Relaxed structures: Ac

Films of Ac with (110) faces were cut to different thicknesses. Each has the bulk's composition, and bare surfaces. The in-plane lattice was held at the bulk's, and all atoms relaxed.

Ac (Fm-3m), relaxed in r2SCAN+D3(BJ)-ATM:
{"group": "Fm-3m", "cell": {"a": 5.567}, "sites": [["Ac", "4a", 0, 0, 0]]}

The (110) surface of Ac (Fm-3m), 5.9 Å film, relaxed in r2SCAN:
3
Lattice="4.0264 0 0 0 5.6941 0 0 0 16.9114" pbc="T T F"
Ac 2.013 2.847 6.54
Ac 0 0 8.456
Ac 2.013 2.847 10.371

The (110) surface of Ac (Fm-3m), 5.9 Å film, relaxed in PBEsol:
3
Lattice="3.9102 0 0 0 5.5298 0 0 0 16.9114" pbc="T T F"
Ac 1.955 2.765 6.582
Ac 0 0 8.456
Ac 1.955 2.765 10.33

The (110) surface of Ac (Fm-3m), 7.8 Å film, relaxed in r2SCAN:
4
Lattice="4.0264 0 0 0 5.6941 0 0 0 18.867" pbc="T T F"
Ac 2.013 2.847 6.468
Ac 0 0 8.515
Ac 2.013 2.847 10.353
Ac 0 0 12.399

The (110) surface of Ac (Fm-3m), 7.8 Å film, relaxed in PBEsol:
4
Lattice="3.9102 0 0 0 5.5298 0 0 0 18.867" pbc="T T F"
Ac 1.955 2.765 6.552
Ac 0 0 8.526
Ac 1.955 2.765 10.341
Ac 0 0 12.315

The (110) surface of Ac (Fm-3m), 9.8 Å film, relaxed in r2SCAN:
5
Lattice="4.0264 0 0 0 5.6941 0 0 0 20.8227" pbc="T T F"
Ac 2.013 2.847 6.495
Ac 0 0 8.444
Ac 2.013 2.847 10.411
Ac 0 0 12.379
Ac 2.013 2.847 14.327

The (110) surface of Ac (Fm-3m), 9.8 Å film, relaxed in PBEsol:
5
Lattice="3.9102 0 0 0 5.5298 0 0 0 20.8227" pbc="T T F"
Ac 1.955 2.765 6.599
Ac 0 0 8.498
Ac 1.955 2.765 10.411
Ac 0 0 12.325
Ac 1.955 2.765 14.224

The (110) surface of Ac (Fm-3m), 11.7 Å film, relaxed in r2SCAN:
6
Lattice="4.0264 0 0 0 5.6941 0 0 0 22.7784" pbc="T T F"
Ac 2.013 2.847 6.473
Ac 0 0 8.446
Ac 2.013 2.847 10.336
Ac 0 0 12.442
Ac 2.013 2.847 14.332
Ac 0 0 16.305

The (110) surface of Ac (Fm-3m), 11.7 Å film, relaxed in PBEsol:
6
Lattice="3.9102 0 0 0 5.5298 0 0 0 22.7784" pbc="T T F"
Ac 1.955 2.765 6.602
Ac 0 0 8.536
Ac 1.955 2.765 10.374
Ac 0 0 12.404
Ac 1.955 2.765 14.242
Ac 0 0 16.176

The (110) surface of Ac (Fm-3m), 11.7 Å film, relaxed in r2SCAN+D3(BJ)-ATM:
6
Lattice="3.9369 0 0 0 5.5677 0 0 0 22.7784" pbc="T T F"
Ac 1.968 2.784 6.518
Ac 0 0 8.51
Ac 1.968 2.784 10.362
Ac 0 0 12.416
Ac 1.968 2.784 14.269
Ac 0 0 16.26
